Relaxed structures: Ge3SSe2

In Ge3SSe2, every Ge atom was replaced by Cd, Sn or Pb. Each began in the structure of Ge3SSe2, and the atoms and the lattice relaxed within its symmetry.

Ge3SSe2 (Immm), unstable to distortion according to a learned potential, relaxed in PBEsol (our DFT code):
{"group": "Immm", "cell": {"a": 3.879, "b": 5.494, "c": 11.637}, "sites": [["Ge", "2c", 0, 0, 0.5], ["Ge", "4i", 0, 0, 0.1596], ["S", "2b", 0, 0.5, 0.5], ["Se", "4j", 0, 0.5, 0.1688]]}

Ge3SSe2 (Immm), unstable to distortion according to a learned potential, relaxed in LDA (CP2K):
{"group": "Immm", "cell": {"a": 3.85, "b": 5.451, "c": 11.544}, "sites": [["Ge", "2c", 0, 0, 0.5], ["Ge", "4i", 0, 0, 0.16], ["S", "2b", 0, 0.5, 0.5], ["Se", "4j", 0, 0.5, 0.1686]]}

Cd3SSe2 (Immm), unstable to distortion according to a learned potential, relaxed in PBEsol (our DFT code):
{"group": "Immm", "cell": {"a": 3.906, "b": 5.566, "c": 11.808}, "sites": [["Cd", "2c", 0, 0, 0.5], ["Cd", "4i", 0, 0, 0.1579], ["S", "2b", 0, 0.5, 0.5], ["Se", "4j", 0, 0.5, 0.1676]]}

Cd3SSe2 (Immm), unstable to distortion according to a learned potential, relaxed in LDA (CP2K):
{"group": "Immm", "cell": {"a": 3.893, "b": 5.536, "c": 11.745}, "sites": [["Cd", "2c", 0, 0, 0.5], ["Cd", "4i", 0, 0, 0.1587], ["S", "2b", 0, 0.5, 0.5], ["Se", "4j", 0, 0.5, 0.1676]]}

Sn3SSe2 (Immm), relaxed in PBEsol (our DFT code):
{"group": "Immm", "cell": {"a": 4.159, "b": 5.89, "c": 12.466}, "sites": [["S", "2b", 0, 0.5, 0.5], ["Se", "4j", 0, 0.5, 0.169], ["Sn", "2c", 0, 0, 0.5], ["Sn", "4i", 0, 0, 0.1599]]}

Sn3SSe2 (Immm), relaxed in LDA (CP2K):
{"group": "Immm", "cell": {"a": 4.127, "b": 5.841, "c": 12.358}, "sites": [["S", "2b", 0, 0.5, 0.5], ["Se", "4j", 0, 0.5, 0.1688], ["Sn", "2c", 0, 0, 0.5], ["Sn", "4i", 0, 0, 0.1604]]}

Pb3SSe2 (Immm), relaxed in PBEsol (our DFT code):
{"group": "Immm", "cell": {"a": 4.265, "b": 6.043, "c": 12.805}, "sites": [["Pb", "2c", 0, 0, 0.5], ["Pb", "4i", 0, 0, 0.1603], ["S", "2b", 0, 0.5, 0.5], ["Se", "4j", 0, 0.5, 0.1688]]}

Pb3SSe2 (Immm), relaxed in LDA (CP2K):
{"group": "Immm", "cell": {"a": 4.198, "b": 5.945, "c": 12.592}, "sites": [["Pb", "2c", 0, 0, 0.5], ["Pb", "4i", 0, 0, 0.1605], ["S", "2b", 0, 0.5, 0.5], ["Se", "4j", 0, 0.5, 0.1688]]}

Sn3SSe2 (Immm), held on the lattice of Ge3SSe2, relaxed in PBEsol (our DFT code):
{"group": "Immm", "cell": {"a": 3.879, "b": 5.495, "c": 11.636}, "sites": [["S", "2b", 0, 0.5, 0.5], ["Se", "4j", 0, 0.5, 0.1708], ["Sn", "2c", 0, 0, 0.5], ["Sn", "4i", 0, 0, 0.1588]]}

Sn3SSe2 (Immm), held on the lattice of Ge3SSe2, relaxed in LDA (CP2K):
{"group": "Immm", "cell": {"a": 3.85, "b": 5.451, "c": 11.544}, "sites": [["S", "2b", 0, 0.5, 0.5], ["Se", "4j", 0, 0.5, 0.1702], ["Sn", "2c", 0, 0, 0.5], ["Sn", "4i", 0, 0, 0.1595]]}
